Relaxed structures: MgRuNi2C

In MgRuNi2C, every Mg atom was replaced by Al, Ag, Cd or In. Each began in the structure of MgRuNi2C, and the atoms and the lattice relaxed within its symmetry.

MgRuNi2C (P4/mmm), relaxed in PBEsol (our DFT code):
{"group": "P4/mmm", "cell": {"a": 3.796, "c": 3.958}, "sites": [["C", "1d", 0.5, 0.5, 0.5], ["Mg", "1a", 0, 0, 0], ["Ni", "2e", 0, 0.5, 0.5], ["Ru", "1c", 0.5, 0.5, 0]]}

MgRuNi2C (P4/mmm), relaxed in HSE06 (our DFT code):
{"group": "P4/mmm", "cell": {"a": 3.822, "c": 3.915}, "sites": [["C", "1d", 0.5, 0.5, 0.5], ["Mg", "1a", 0, 0, 0], ["Ni", "2e", 0, 0.5, 0.5], ["Ru", "1c", 0.5, 0.5, 0]]}

AlRuNi2C (P4/mmm), unstable to distortion according to a learned potential, relaxed in AM05 (SIESTA):
{"group": "P4/mmm", "cell": {"a": 3.754, "c": 3.939}, "sites": [["Al", "1a", 0, 0, 0], ["C", "1d", 0.5, 0.5, 0.5], ["Ni", "2e", 0, 0.5, 0.5], ["Ru", "1c", 0.5, 0.5, 0]]}

AgRuNi2C (P4/mmm), relaxed in PBEsol (our DFT code):
{"group": "P4/mmm", "cell": {"a": 3.831, "c": 3.944}, "sites": [["Ag", "1a", 0, 0, 0], ["C", "1d", 0.5, 0.5, 0.5], ["Ni", "2e", 0, 0.5, 0.5], ["Ru", "1c", 0.5, 0.5, 0]]}

AgRuNi2C (P4/mmm), relaxed in HSE06 (our DFT code):
{"group": "P4/mmm", "cell": {"a": 3.863, "c": 3.921}, "sites": [["Ag", "1a", 0, 0, 0], ["C", "1d", 0.5, 0.5, 0.5], ["Ni", "2e", 0, 0.5, 0.5], ["Ru", "1c", 0.5, 0.5, 0]]}

AgRuNi2C (P4/mmm), relaxed in AM05 (SIESTA):
{"group": "P4/mmm", "cell": {"a": 3.831, "c": 3.945}, "sites": [["Ag", "1a", 0, 0, 0], ["C", "1d", 0.5, 0.5, 0.5], ["Ni", "2e", 0, 0.5, 0.5], ["Ru", "1c", 0.5, 0.5, 0]]}

CdRuNi2C (P4/mmm), relaxed in PBEsol (our DFT code):
{"group": "P4/mmm", "cell": {"a": 3.865, "c": 3.955}, "sites": [["C", "1d", 0.5, 0.5, 0.5], ["Cd", "1a", 0, 0, 0], ["Ni", "2e", 0, 0.5, 0.5], ["Ru", "1c", 0.5, 0.5, 0]]}

CdRuNi2C (P4/mmm), relaxed in HSE06 (our DFT code):
{"group": "P4/mmm", "cell": {"a": 3.905, "c": 3.91}, "sites": [["C", "1d", 0.5, 0.5, 0.5], ["Cd", "1a", 0, 0, 0], ["Ni", "2e", 0, 0.5, 0.5], ["Ru", "1c", 0.5, 0.5, 0]]}

CdRuNi2C (P4/mmm), relaxed in AM05 (SIESTA):
{"group": "P4/mmm", "cell": {"a": 3.863, "c": 3.955}, "sites": [["C", "1d", 0.5, 0.5, 0.5], ["Cd", "1a", 0, 0, 0], ["Ni", "2e", 0, 0.5, 0.5], ["Ru", "1c", 0.5, 0.5, 0]]}

InRuNi2C (P4/mmm), relaxed in PBEsol (our DFT code):
{"group": "P4/mmm", "cell": {"a": 3.877, "c": 3.971}, "sites": [["C", "1d", 0.5, 0.5, 0.5], ["In", "1a", 0, 0, 0], ["Ni", "2e", 0, 0.5, 0.5], ["Ru", "1c", 0.5, 0.5, 0]]}

InRuNi2C (P4/mmm), relaxed in HSE06 (our DFT code):
{"group": "P4/mmm", "cell": {"a": 3.901, "c": 3.935}, "sites": [["C", "1d", 0.5, 0.5, 0.5], ["In", "1a", 0, 0, 0], ["Ni", "2e", 0, 0.5, 0.5], ["Ru", "1c", 0.5, 0.5, 0]]}

InRuNi2C (P4/mmm), relaxed in AM05 (SIESTA):
{"group": "P4/mmm", "cell": {"a": 3.881, "c": 3.976}, "sites": [["C", "1d", 0.5, 0.5, 0.5], ["In", "1a", 0, 0, 0], ["Ni", "2e", 0, 0.5, 0.5], ["Ru", "1c", 0.5, 0.5, 0]]}

AgRuNi2C (P4/mmm), held on the lattice of MgRuNi2C, spin-polarized, relaxed in r2SCAN (our DFT code):
{"group": "P4/mmm", "cell": {"a": 3.807, "c": 3.976}, "sites": [["Ag", "1a", 0, 0, 0], ["C", "1d", 0.5, 0.5, 0.5], ["Ni", "2e", 0, 0.5, 0.5], ["Ru", "1c", 0.5, 0.5, 0]]}

AgRuNi2C (P4/mmm), held on the lattice of MgRuNi2C, spin-polarized, relaxed in PBEsol (our DFT code):
{"group": "P4/mmm", "cell": {"a": 3.796, "c": 3.958}, "sites": [["Ag", "1a", 0, 0, 0], ["C", "1d", 0.5, 0.5, 0.5], ["Ni", "2e", 0, 0.5, 0.5], ["Ru", "1c", 0.5, 0.5, 0]]}

AgRuNi2C (P4/mmm), held on the lattice of MgRuNi2C, spin-polarized, relaxed in HSE06 (our DFT code) (doubtful):
{"group": "P4/mmm", "cell": {"a": 3.822, "c": 3.915}, "sites": [["Ag", "1a", 0, 0, 0], ["C", "1d", 0.5, 0.5, 0.5], ["Ni", "2e", 0, 0.5, 0.5], ["Ru", "1c", 0.5, 0.5, 0]]}

AgRuNi2C (P4/mmm), held on the lattice of MgRuNi2C, spin-polarized, relaxed in AM05 (SIESTA):
{"group": "P4/mmm", "cell": {"a": 3.796, "c": 3.963}, "sites": [["Ag", "1a", 0, 0, 0], ["C", "1d", 0.5, 0.5, 0.5], ["Ni", "2e", 0, 0.5, 0.5], ["Ru", "1c", 0.5, 0.5, 0]]}
